Relaxed structures: Cd3S2Se

In Cd3S2Se, every Cd atom was replaced by Zn or Hg. Each began in the structure of Cd3S2Se, and the atoms and the lattice relaxed within its symmetry.

Cd3S2Se (Pmn21), relaxed in r2SCAN (our DFT code):
{"group": "Pmn2_1", "cell": {"a": 4.215, "b": 12.667, "c": 5.951}, "sites": [["Cd", "2a", 0, 0.0817, 0.9918], ["Cd", "2a", 0, 0.4097, 0.016], ["Cd", "2a", 0, 0.7583, 0.993], ["S", "2a", 0, 0.2422, 0.2509], ["S", "2a", 0, 0.9198, 0.2489], ["Se", "2a", 0, 0.5875, 0.2494]]}

Cd3S2Se (Pmn21), relaxed in PBEsol (our DFT code):
{"group": "Pmn2_1", "cell": {"a": 4.177, "b": 12.555, "c": 5.898}, "sites": [["Cd", "2a", 0, 0.0816, 0.9918], ["Cd", "2a", 0, 0.4094, 0.0161], ["Cd", "2a", 0, 0.7585, 0.993], ["S", "2a", 0, 0.2421, 0.251], ["S", "2a", 0, 0.9198, 0.249], ["Se", "2a", 0, 0.5874, 0.2492]]}

Cd3S2Se (Pmn21), relaxed in LDA (CP2K):
{"group": "Pmn2_1", "cell": {"a": 4.158, "b": 12.488, "c": 5.87}, "sites": [["Cd", "2a", 0, 0.0818, 0.9921], ["Cd", "2a", 0, 0.41, 0.0151], ["Cd", "2a", 0, 0.7578, 0.9935], ["S", "2a", 0, 0.2426, 0.251], ["S", "2a", 0, 0.9197, 0.2489], ["Se", "2a", 0, 0.5872, 0.2495]]}

Zn3S2Se (Pmn21), relaxed in r2SCAN (our DFT code):
{"group": "Pmn2_1", "cell": {"a": 3.876, "b": 11.644, "c": 5.471}, "sites": [["S", "2a", 0, 0.2421, 0.2507], ["S", "2a", 0, 0.9197, 0.249], ["Se", "2a", 0, 0.5874, 0.2495], ["Zn", "2a", 0, 0.0815, 0.993], ["Zn", "2a", 0, 0.4087, 0.0155], ["Zn", "2a", 0, 0.7591, 0.9923]]}

Zn3S2Se (Pmn21), relaxed in PBEsol (our DFT code):
{"group": "Pmn2_1", "cell": {"a": 3.853, "b": 11.577, "c": 5.438}, "sites": [["S", "2a", 0, 0.2419, 0.2508], ["S", "2a", 0, 0.9198, 0.2491], ["Se", "2a", 0, 0.5874, 0.2492], ["Zn", "2a", 0, 0.0814, 0.9928], ["Zn", "2a", 0, 0.4084, 0.0159], ["Zn", "2a", 0, 0.7593, 0.9922]]}

Zn3S2Se (Pmn21), relaxed in LDA (CP2K):
{"group": "Pmn2_1", "cell": {"a": 3.82, "b": 11.477, "c": 5.391}, "sites": [["S", "2a", 0, 0.2417, 0.2508], ["S", "2a", 0, 0.92, 0.249], ["Se", "2a", 0, 0.5877, 0.2492], ["Zn", "2a", 0, 0.0815, 0.9925], ["Zn", "2a", 0, 0.4086, 0.0165], ["Zn", "2a", 0, 0.7596, 0.992]]}

Hg3S2Se (Pmn21), relaxed in PBEsol (our DFT code):
{"group": "Pmn2_1", "cell": {"a": 4.21, "b": 12.66, "c": 5.959}, "sites": [["Hg", "2a", 0, 0.0816, 0.9895], ["Hg", "2a", 0, 0.4086, 0.018], ["Hg", "2a", 0, 0.7576, 0.9935], ["S", "2a", 0, 0.2417, 0.2512], ["S", "2a", 0, 0.9197, 0.2484], ["Se", "2a", 0, 0.5868, 0.2494]]}

Hg3S2Se (Pmn21), relaxed in LDA (CP2K):
{"group": "Pmn2_1", "cell": {"a": 4.178, "b": 12.561, "c": 5.911}, "sites": [["Hg", "2a", 0, 0.0817, 0.989], ["Hg", "2a", 0, 0.409, 0.0184], ["Hg", "2a", 0, 0.7575, 0.9935], ["S", "2a", 0, 0.2417, 0.2513], ["S", "2a", 0, 0.9199, 0.2481], ["Se", "2a", 0, 0.587, 0.2498]]}

Hg3S2Se (Pmn21), held on the lattice of Cd3S2Se, relaxed in r2SCAN (our DFT code):
{"group": "Pmn2_1", "cell": {"a": 4.216, "b": 12.667, "c": 5.951}, "sites": [["Hg", "2a", 0, 0.0813, 0.9867], ["Hg", "2a", 0, 0.4085, 0.0204], ["Hg", "2a", 0, 0.7567, 0.9934], ["S", "2a", 0, 0.2409, 0.2513], ["S", "2a", 0, 0.9197, 0.2475], ["Se", "2a", 0, 0.5868, 0.2506]]}

Hg3S2Se (Pmn21), held on the lattice of Cd3S2Se, relaxed in PBEsol (our DFT code):
{"group": "Pmn2_1", "cell": {"a": 4.177, "b": 12.555, "c": 5.898}, "sites": [["Hg", "2a", 0, 0.0812, 0.9882], ["Hg", "2a", 0, 0.408, 0.0191], ["Hg", "2a", 0, 0.7571, 0.9934], ["S", "2a", 0, 0.241, 0.2516], ["S", "2a", 0, 0.9197, 0.2481], ["Se", "2a", 0, 0.5865, 0.2497]]}

Hg3S2Se (Pmn21), held on the lattice of Cd3S2Se, relaxed in LDA (CP2K):
{"group": "Pmn2_1", "cell": {"a": 4.158, "b": 12.489, "c": 5.87}, "sites": [["Hg", "2a", 0, 0.0814, 0.9881], ["Hg", "2a", 0, 0.4085, 0.019], ["Hg", "2a", 0, 0.7572, 0.9934], ["S", "2a", 0, 0.2412, 0.2515], ["S", "2a", 0, 0.9198, 0.2479], ["Se", "2a", 0, 0.5868, 0.25]]}
